Crystal record: LiScHfCoCu2Al3 (Pm)

This crystal was modelled from Sc2ZrCoCu2Al3 (Amm2) by replacing 50% of the Sc by Li in an ordered pattern, then replacing Zr by Hf.

How was it computed?
The geometry is from r2SCAN (500 eV cutoff) under symmetry constraints. Values from the hybrid HSE06 and PBEsol follow a separate relaxation.

Computing times, on virtual CPUs of a shared AMD EPYC server
Method | k-points | One run
r2SCAN | 8×6×5 | 2.1 min on 1 CPU
PBEsol | 8×6×5 | 74 s on 1 CPU
r2SCAN (second run) | 8×6×5 | 2.5 min on 2 CPUs
HSE06 | 8×6×5 | 2.8 min on 6 CPUs
One run is the wall time to compute the 9-atom cell from scratch, at fixed geometry with those k-points, plus any analysis of its bands, orbitals and charges, which differs between methods.

The cell's proportions changed by 38% as it relaxed. The properties listed below are for a state with no moment on Co. HSE06 tends to make a metal's bands too wide and its moments too large, so a GGA is often nearer to measurement. The density of states is a broadened average over interpolated bands, and can be 20% or more from the value at the Fermi level itself.

What does the calculation predict?
Property | Method and value
Formation energy (eV/atom) | r2SCAN gives −0.322, HSE06 gives −0.278, PBEsol gives −0.341
Volume per atom (Å³) | r2SCAN gives 15.19, HSE06 gives 15.31, PBEsol gives 14.95
Bulk modulus (GPa) | r2SCAN gives 104, PBEsol gives 103
Density of states at E_F (states/eV per atom) | r2SCAN gives 0.53, HSE06 gives 0.40, PBEsol gives 0.61
Shear modulus (GPa) | r2SCAN gives 48, PBEsol gives 43
Debye temperature from elasticity (K) | r2SCAN gives 377, PBEsol gives 360

It has no band gap in r2SCAN, and the states at the Fermi level are mainly Al p, Co d and Hf d. It has none in HSE06 either.

What is known of its stability?
At 0 K, PBEsol finds no imaginary vibration at the zone centre.

Where are the atoms?
The crystal is monoclinic (Pm). Its primitive cell in extended XYZ format, in Å:
9
Lattice="3.0566 0 0 0 6.2482 3.476 0 -6.3358 3.6313" pbc="T T T"
Al 1.528 0.059 6.701
Al 1.528 1.696 2.22
Al 1.528 -1.856 2.476
Li 0 -3.891 3.646
Sc 0 3.837 3.54
Co 0 -0.124 1.546
Cu 1.528 2.049 4.977
Cu 1.528 -2.166 4.973
Hf 0 -0.026 4.18